Orthorhombic La4Ge2SSe from first principles

This crystal was modelled from La4Ge2SSe (P2/m) by rearranging the Ge and Se atoms into a pattern of space group Imma.

How was it computed?
The geometry is from r2SCAN (our DFT code, 500 eV cutoff) under symmetry constraints. Single-point runs followed with the hybrid HSE06 (our DFT code). Values from PBEsol (our DFT code) follow a separate relaxation.

Computing times, on virtual CPUs of a shared Intel Xeon server
Method | k-points | One run
r2SCAN (our DFT code) | 4×4×4 | 3.5 min on 1 CPU
PBEsol (our DFT code) | 4×4×4 | 2.3 min on 1 CPU
rMS-RPBEl (VASP) | 4×4×4 | not given
r2SCAN+SOC (our DFT code) | 4×4×4 | 2.2 min on 4 CPUs
HSE06 (our DFT code) | 4×4×4 | 1.7 min on 8 CPUs
One run is the wall time to compute the 16-atom cell from scratch, at fixed geometry with those k-points, plus any analysis of its bands, orbitals and charges, which differs between methods.

The formation energy's elemental references include the S8 molecule. HSE06 tends to make a metal's bands too wide and its moments too large, so a GGA is often nearer to measurement. The density of states is a broadened average over interpolated bands, and can be 20% or more from the value at the Fermi level itself.

Where are the atoms?
The crystal is orthorhombic (Imma). Its primitive cell in POSCAR format:
La4Ge2SSe
1.0
-7.5334 4.3608 -0.025
-7.5334 -4.3608 -0.025
4.9859 0 7.1146
S Ge Se La
2 4 2 8
Direct
0 0 0.5
0.5 0.5 0.5
0 0 0
0.5 0.5 0
0.5 0 0.5
0 0.5 0
0 0.5 0.5
0.5 0 0
0.2503 0.2503 0.7503
0.7503 0.7503 0.7503
0.7497 0.7497 0.2497
0.2497 0.2497 0.2497
0.25 0.75 0.252
0.75 0.25 0.2437
0.25 0.75 0.7563
0.75 0.25 0.748

What does the calculation predict?
Property | Method and value
Formation energy (eV/atom) | r2SCAN gives −1.705, PBEsol gives −1.484
Volume per atom (Å³) | r2SCAN gives 29.15, PBEsol gives 27.73
Bulk modulus (GPa) | PBEsol gives 68
Density of states within 0.4 eV of E_F (states/eV per atom) | r2SCAN gives 0.33, HSE06 gives 0.23, PBEsol gives 0.41

It has no band gap in r2SCAN, and the states at the Fermi level are mainly La d and Ge p. It has none in HSE06 either. PBEsol in the program GPAW has no result, as it didn't converge within the allowed steps.

What is known of its stability?
At 0 K, PBEsol finds no imaginary vibration at the zone centre. In r2SCAN another ordering, of space group Cmmm, lies 18 meV/atom lower.